Relaxed structures: Sc2SnN

Films of Sc2SnN with (11-20) faces were cut to different thicknesses. Each has the bulk's composition, and bare surfaces. Indices refer to the conventional cell of the ordered crystal (R-3m). The in-plane lattice was held at the bulk's, and all atoms relaxed.

Sc2SnN (R-3m), relaxed in PBEsol:
{"group": "R-3m", "cell": {"a": 3.263, "c": 21.564}, "sites": [["N", "3b", 0, 0, 0.5], ["Sc", "6c", 0, 0, 0.2209], ["Sn", "3a", 0, 0, 0]]}

Sc2SnN (R-3m), relaxed in r2SCAN+D3(BJ):
{"group": "R-3m", "cell": {"a": 3.281, "c": 21.526}, "sites": [["N", "3b", 0, 0, 0.5], ["Sc", "6c", 0, 0, 0.2213], ["Sn", "3a", 0, 0, 0]]}

The (11-20) surface of Sc2SnN (R-3m), 4.9 Å film, relaxed in r2SCAN:
12
Lattice="7.4607 -0.0131 0 -1.4482 5.5258 0 0 0 16.2631" pbc="T T F"
Sc 2.213 1.379 6.488
Sn -0.724 2.763 6.547
Sc 3.8 4.134 6.488
N 3.73 -0.007 6.692
Sn 0 0 8.132
Sc 4.663 1.239 8.132
N 3.006 2.756 8.132
Sc 1.35 4.273 8.132
N 3.73 -0.007 9.571
Sn -0.724 2.763 9.716
Sc 2.213 1.379 9.776
Sc 3.8 4.134 9.776

The (11-20) surface of Sc2SnN (R-3m), 4.9 Å film, relaxed in PBEsol:
12
Lattice="7.4307 0 0 -1.4328 5.467 0 0 0 16.2631" pbc="T T F"
Sc 2.192 1.368 6.542
Sc 3.806 4.099 6.542
Sn -0.716 2.733 6.556
N 3.715 0 6.686
Sn 0 0 8.132
Sc 4.644 1.228 8.132
N 2.999 2.733 8.132
Sc 1.354 4.239 8.132
N 3.715 0 9.577
Sc 2.192 1.368 9.721
Sn -0.716 2.733 9.707
Sc 3.806 4.099 9.721

The (11-20) surface of Sc2SnN (R-3m), 4.9 Å film, relaxed in r2SCAN+D3(BJ):
12
Lattice="7.4211 -0.0131 0 -1.4406 5.4967 0 0 0 16.2631" pbc="T T F"
Sc 2.193 1.372 6.483
Sn -0.72 2.748 6.538
Sc 3.787 4.112 6.483
N 3.711 -0.007 6.691
Sn 0 0 8.132
Sc 4.639 1.235 8.132
N 2.99 2.742 8.132
Sc 1.341 4.249 8.132
N 3.711 -0.007 9.572
Sn -0.72 2.748 9.725
Sc 2.193 1.372 9.78
Sc 3.787 4.112 9.78

The (11-20) surface of Sc2SnN (R-3m), 6.5 Å film, relaxed in r2SCAN:
16
Lattice="7.4607 -0.0131 0 -1.4482 5.5258 0 0 0 17.8947" pbc="T T F"
Sn -0.724 2.763 6.365
Sc 2.203 1.359 6.51
Sc 3.809 4.154 6.51
N 3.73 -0.007 6.782
Sn 0 0 7.814
N 3.006 2.756 7.997
Sc 4.692 1.258 8.142
Sc 1.32 4.254 8.142
Sc 2.044 1.492 9.753
Sc 3.968 4.021 9.753
N 3.73 -0.007 9.898
Sn -0.724 2.763 10.08
N 3.006 2.756 11.113
Sc 4.533 1.391 11.385
Sc 1.479 4.122 11.385
Sn 0 0 11.53

The (11-20) surface of Sc2SnN (R-3m), 6.5 Å film, relaxed in PBEsol:
16
Lattice="7.4307 0 0 -1.4328 5.467 0 0 0 17.8947" pbc="T T F"
Sc 2.189 1.356 6.546
Sn -0.716 2.733 6.502
Sc 3.809 4.111 6.546
N 3.715 0 6.758
Sn 0 0 7.927
N 2.999 2.733 8.021
Sc 4.649 1.234 8.157
Sc 1.348 4.233 8.157
Sc 2.065 1.499 9.738
Sc 3.933 3.968 9.738
N 3.715 0 9.874
Sn -0.716 2.733 9.968
N 2.999 2.733 11.136
Sc 4.526 1.378 11.349
Sc 1.472 4.089 11.349
Sn 0 0 11.393

The (11-20) surface of Sc2SnN (R-3m), 6.5 Å film, relaxed in r2SCAN+D3(BJ):
16
Lattice="7.4211 -0.0131 0 -1.4406 5.4967 0 0 0 17.8947" pbc="T T F"
Sn -0.72 2.748 6.332
Sc 2.185 1.352 6.505
Sc 3.795 4.132 6.505
N 3.711 -0.007 6.783
Sn 0 0 7.819
N 2.99 2.742 7.998
Sc 4.672 1.258 8.141
Sc 1.308 4.226 8.141
Sc 2.029 1.478 9.753
Sc 3.952 4.006 9.753
N 3.711 -0.007 9.897
Sn -0.72 2.748 10.076
N 2.99 2.742 11.112
Sc 4.516 1.383 11.39
Sc 1.465 4.1 11.39
Sn 0 0 11.563

The (11-20) surface of Sc2SnN (R-3m), 8.2 Å film, relaxed in r2SCAN:
20
Lattice="7.4607 -0.0131 0 -1.4482 5.5258 0 0 0 19.5263" pbc="T T F"
Sn -0.724 2.763 6.311
Sc 2.183 1.351 6.519
Sc 3.829 4.162 6.519
N 3.73 -0.007 6.724
Sn 0 0 7.901
N 3.006 2.756 8.015
Sc 4.663 1.239 8.145
Sc 1.349 4.274 8.145
N 3.73 -0.007 9.763
Sc 2.086 1.521 9.763
Sn -0.724 2.763 9.763
Sc 3.927 3.992 9.763
Sc 4.663 1.239 11.382
Sc 1.349 4.274 11.382
N 3.006 2.756 11.511
Sn 0 0 11.625
N 3.73 -0.007 12.802
Sc 2.183 1.351 13.007
Sc 3.829 4.162 13.007
Sn -0.724 2.763 13.215

The (11-20) surface of Sc2SnN (R-3m), 8.2 Å film, relaxed in PBEsol:
20
Lattice="7.4307 0 0 -1.4328 5.467 0 0 0 19.5263" pbc="T T F"
Sn -0.716 2.733 6.375
Sc 2.176 1.35 6.554
Sc 3.822 4.117 6.554
N 3.715 0 6.735
Sn 0 0 7.954
N 2.999 2.733 8.042
Sc 4.641 1.23 8.161
Sc 1.357 4.237 8.161
N 3.715 0 9.763
Sc 2.09 1.514 9.763
Sn -0.716 2.733 9.763
Sc 3.908 3.953 9.763
Sc 4.641 1.23 11.365
Sc 1.357 4.237 11.365
N 2.999 2.733 11.484
Sn 0 0 11.572
N 3.715 0 12.791
Sc 2.176 1.35 12.972
Sc 3.822 4.117 12.972
Sn -0.716 2.733 13.152

The (11-20) surface of Sc2SnN (R-3m), 8.2 Å film, relaxed in r2SCAN+D3(BJ):
20
Lattice="7.4211 -0.0131 0 -1.4406 5.4967 0 0 0 19.5263" pbc="T T F"
Sn -0.72 2.748 6.313
Sc 2.166 1.346 6.518
Sc 3.815 4.138 6.518
N 3.711 -0.007 6.725
Sn 0 0 7.914
N 2.99 2.742 8.02
Sc 4.641 1.234 8.147
Sc 1.339 4.249 8.147
N 3.711 -0.007 9.763
Sc 2.071 1.511 9.763
Sn -0.72 2.748 9.763
Sc 3.909 3.972 9.763
Sc 4.641 1.234 11.379
Sc 1.339 4.249 11.379
N 2.99 2.742 11.506
Sn 0 0 11.612
N 3.711 -0.007 12.801
Sc 2.166 1.346 13.008
Sc 3.815 4.138 13.008
Sn -0.72 2.748 13.214

The (11-20) surface of Sc2SnN (R-3m), 9.8 Å film, relaxed in r2SCAN:
24
Lattice="7.4607 -0.0131 0 -1.4482 5.5258 0 0 0 21.1578" pbc="T T F"
Sn -0.724 2.763 6.397
Sc 2.186 1.36 6.519
Sc 3.827 4.153 6.519
N 3.73 -0.007 6.72
Sn 0 0 7.941
N 3.006 2.756 8.001
Sc 4.651 1.232 8.141
Sc 1.362 4.281 8.141
Sn -0.724 2.763 9.67
N 3.73 -0.007 9.779
Sc 2.096 1.525 9.782
Sc 3.916 3.987 9.782
Sc 4.64 1.225 11.376
N 3.006 2.756 11.379
Sc 1.372 4.288 11.376
Sn 0 0 11.488
Sc 2.086 1.518 13.016
Sc 3.926 3.995 13.016
N 3.73 -0.007 13.156
Sn -0.724 2.763 13.217
N 3.006 2.756 14.438
Sc 4.551 1.39 14.639
Sc 1.461 4.123 14.639
Sn 0 0 14.76

The (11-20) surface of Sc2SnN (R-3m), 9.8 Å film, relaxed in PBEsol:
24
Lattice="7.4307 0 0 -1.4328 5.467 0 0 0 21.1578" pbc="T T F"
Sn -0.716 2.733 6.448
Sc 2.179 1.357 6.564
Sc 3.819 4.11 6.564
N 3.715 0 6.743
Sn 0 0 7.982
N 2.999 2.733 8.035
Sc 4.633 1.224 8.17
Sc 1.365 4.243 8.17
Sn -0.716 2.733 9.714
N 3.715 0 9.788
Sc 2.099 1.516 9.783
Sc 3.899 3.951 9.783
Sn 0 0 11.444
Sc 4.616 1.217 11.375
N 2.999 2.733 11.37
Sc 1.382 4.25 11.375
Sc 2.082 1.51 12.988
Sc 3.916 3.957 12.988
N 3.715 0 13.122
Sn -0.716 2.733 13.176
N 2.999 2.733 14.414
Sc 4.535 1.377 14.594
Sc 1.463 4.09 14.594
Sn 0 0 14.71

The (11-20) surface of Sc2SnN (R-3m), 9.8 Å film, relaxed in r2SCAN+D3(BJ):
24
Lattice="7.4211 -0.0131 0 -1.4406 5.4967 0 0 0 21.1578" pbc="T T F"
Sn -0.72 2.748 6.403
Sc 2.168 1.354 6.521
Sc 3.813 4.13 6.521
N 3.711 -0.007 6.724
Sn 0 0 7.959
N 2.99 2.742 8.009
Sc 4.628 1.227 8.147
Sc 1.352 4.256 8.147
Sn -0.72 2.748 9.681
N 3.711 -0.007 9.78
Sc 2.081 1.516 9.783
Sc 3.899 3.967 9.783
Sc 4.62 1.219 11.374
N 2.99 2.742 11.378
Sc 1.361 4.265 11.374
Sn 0 0 11.477
Sc 2.072 1.508 13.011
Sc 3.908 3.976 13.011
N 3.711 -0.007 13.149
Sn -0.72 2.748 13.199
N 2.99 2.742 14.433
Sc 4.533 1.382 14.637
Sc 1.447 4.102 14.637
Sn 0 0 14.755
